AgPbSeBr (P4/nmm)

This crystal was modelled from AgPbOBr (P4/nmm) by replacing O by Se.

Our DFT code relaxed the cell in r2SCAN+rVV10, with our DFT code's soft PAW datasets, plane waves to 500 eV, Gaussian smearing of 0.1 eV. A copy was also relaxed with rVV10 (our DFT code).

Computing times, on virtual CPUs of a shared Intel Xeon server
Method | k-points | One run
r2SCAN+rVV10 (our DFT code) | 9×9×3 | 78 s on 1 CPU
r2SCAN+rVV10 (VASP) | 9×9×3 | not given
rVV10 (our DFT code) | 9×9×3 | 71 s on 1 CPU
r2SCAN (our DFT code) | 9×9×3 | 58 s on 1 CPU
mBEEF (VASP) | 9×9×3 | not given
HSE06 (our DFT code) | 9×9×3 | 76 s on 12 CPUs
HISS (our DFT code) | 5×5×2 | 88 s on 2 CPUs
One run is the wall time to compute the 8-atom cell from scratch, at fixed geometry with those k-points, plus any analysis of its bands, orbitals and charges, which differs between methods.

A machine-learned potential finds that this structure, once disturbed, distorts and gains at least 302 meV per atom. The formation energy's elemental references include the Br2 molecule. The density of states is a broadened average over interpolated bands, and can be 20% or more from the value at the Fermi level itself.

The crystal is tetragonal (P4/nmm). Its primitive cell in POSCAR format:
AgPbSeBr
1.0
4.7604 0 0
0 4.7604 0
0 0 13.2351
Se Br Ag Pb
2 2 2 2
Direct
0 0 0
0.5 0.5 0
0.5 0 0.61
0 0.5 0.39
0.5 0 0.4141
0 0.5 0.5859
0.5 0 0.8814
0 0.5 0.1186

At 0 K, rVV10 finds it unstable, with imaginary vibration at the zone centre (down to 72i cm⁻¹).

Property | Method and value
Formation energy (eV/atom) | r2SCAN+rVV10 gives −0.179, rVV10 gives −0.137
Volume per atom (Å³) | r2SCAN+rVV10 gives 37.49, rVV10 gives 37.56
Density of states at E_F (states/eV per atom) | r2SCAN+rVV10 gives 0.16, rVV10 gives 0.22
Highest phonon at Γ (cm⁻¹) | rVV10 gives 166

It has no band gap in r2SCAN+rVV10, and the states at the Fermi level are mainly Se p. It has none in HSE06 either.